Computed properties of TaNbPd4 (Pmmm)

The starting structure is a calculated one from the Open Quantum Materials Database.

We optimised the atoms and lattice with plane-wave r2SCAN in our DFT code, keeping the symmetry. For comparison we relaxed it with PBEsol (our DFT code).

Computing times, on virtual CPUs of a shared AMD EPYC server
Method | k-points | One run
r2SCAN (our DFT code) | 13×10×5 | 81 s on 1 CPU
PBEsol (our DFT code) | 13×10×5 | 54 s on 1 CPU
TM (VASP) | 13×10×5 | not given
r2SCAN+SOC (our DFT code) | 13×10×5 | 90 s on 2 CPUs
HSE06 (our DFT code) | 11×8×4 | 87 s on 4 CPUs
One run is the wall time to compute the 6-atom cell from scratch, at fixed geometry with those k-points, plus any analysis of its bands, orbitals and charges, which differs between methods.

The plasma energy is the unscreened one, from the bands' slopes on the Fermi surface, which was sampled on a fine grid of its own, and not on the k-mesh. It is not the plasmon's energy, which is shifted by transitions between bands. Among metals that have been measured, Drude fits to optical data mostly come within 10% of such values for simple and noble metals. They are up to about 40% lower for transition metals and their compounds, and lower still for strongly correlated ones. The mean over directions is a root mean square. Spin-orbit coupling can matter with Ta: in tests on metals with 5d elements, it lowered the plasma energy by 5% typically and 17% at most. The resistivity is only the part that phonons cause in a perfect, ordered crystal, by the Boltzmann equation with harmonic phonons and no thermal expansion. In tests, half of 74 compounds measured 1.1 to 2 times r2SCAN's value, or 1.2 to 2.1 times PBEsol's, in part from their defects. A quarter measured more, carbides often several times as much, and a few about a third less than was computed. Spin-orbit coupling is left out, and can matter with Ta: in tests with Ta, W, Re, Ir and Pt, leaving it out put the resistivity 4 to 36% low. The mean over directions is the inverse of the mean conductivity, and is near a polycrystal's value.

data_TaNbPd4
_symmetry_space_group_name_H-M 'Pmmm'
_symmetry_Int_Tables_number 47
_cell_length_a 2.858
_cell_length_b 3.877
_cell_length_c 8.426
_cell_angle_alpha 90
_cell_angle_beta 90
_cell_angle_gamma 90
loop_
_atom_site_label
_atom_site_fract_x
_atom_site_fract_y
_atom_site_fract_z
Nb1 0.5 0.5 0.5
Pd1 0 0 0.3334
Pd2 0.5 0.5 0.1649
Ta1 0 0 0

Method | Formation energy (eV/atom) | Volume per atom (Å³) | Resistivity from phonons at 300 K (mean over directions), in μΩ cm | Drude plasma energy (mean over directions), in eV
r2SCAN | −0.450 | 15.56 | 15.4 | 5.56
PBEsol | −0.474 | 15.26 | 13.3 | 5.69

It has no band gap in r2SCAN. It has none in HSE06 either.

At 0 K, r2SCAN finds no imaginary vibration in a supercell of 240 atoms.